Relaxed structures: KAg2PS4

Hydrostatic pressure was applied to KAg2PS4. The atoms and the lattice relaxed at each pressure.

KAg2PS4 (I-42m), relaxed in PBEsol+D3 (SIESTA):
{"group": "I-42m", "cell": {"a": 6.593, "c": 7.785}, "sites": [["Ag", "4d", 0, 0.5, 0.25], ["K", "2b", 0, 0, 0.5], ["P", "2a", 0, 0, 0], ["S", "8i", 0.1863, 0.1863, 0.8555]]}

KAg2PS4 (I-42m), at 2 GPa, relaxed in PBEsol (VASP):
{"group": "I-42m", "cell": {"a": 6.497, "c": 7.915}, "sites": [["Ag", "4d", 0, 0.5, 0.25], ["K", "2b", 0, 0, 0.5], ["P", "2a", 0, 0, 0], ["S", "8i", 0.1856, 0.1856, 0.8566]]}

KAg2PS4 (I-42m), at 2 GPa, relaxed in PBEsol+D3 (SIESTA):
{"group": "I-42m", "cell": {"a": 6.567, "c": 7.535}, "sites": [["Ag", "4d", 0, 0.5, 0.25], ["K", "2b", 0, 0, 0.5], ["P", "2a", 0, 0, 0], ["S", "8i", 0.1877, 0.1877, 0.8541]]}

KAg2PS4 (I-42m), at 4 GPa, relaxed in PBEsol (VASP):
{"group": "I-42m", "cell": {"a": 6.49, "c": 7.626}, "sites": [["Ag", "4d", 0, 0.5, 0.25], ["K", "2b", 0, 0, 0.5], ["P", "2a", 0, 0, 0], ["S", "8i", 0.1866, 0.1866, 0.8545]]}

KAg2PS4 (I-42m), at 4 GPa, relaxed in PBEsol+D3 (SIESTA):
{"group": "I-42m", "cell": {"a": 6.544, "c": 7.329}, "sites": [["Ag", "4d", 0, 0.5, 0.25], ["K", "2b", 0, 0, 0.5], ["P", "2a", 0, 0, 0], ["S", "8i", 0.1891, 0.1891, 0.8532]]}

KAg2PS4 (I-42m), at 6 GPa, relaxed in PBEsol (VASP):
{"group": "I-42m", "cell": {"a": 6.48, "c": 7.389}, "sites": [["Ag", "4d", 0, 0.5, 0.25], ["K", "2b", 0, 0, 0.5], ["P", "2a", 0, 0, 0], ["S", "8i", 0.1878, 0.1878, 0.8532]]}

KAg2PS4 (I-42m), at 6 GPa, relaxed in PBEsol+D3 (SIESTA):
{"group": "I-42m", "cell": {"a": 6.523, "c": 7.159}, "sites": [["Ag", "4d", 0, 0.5, 0.25], ["K", "2b", 0, 0, 0.5], ["P", "2a", 0, 0, 0], ["S", "8i", 0.1903, 0.1903, 0.8525]]}
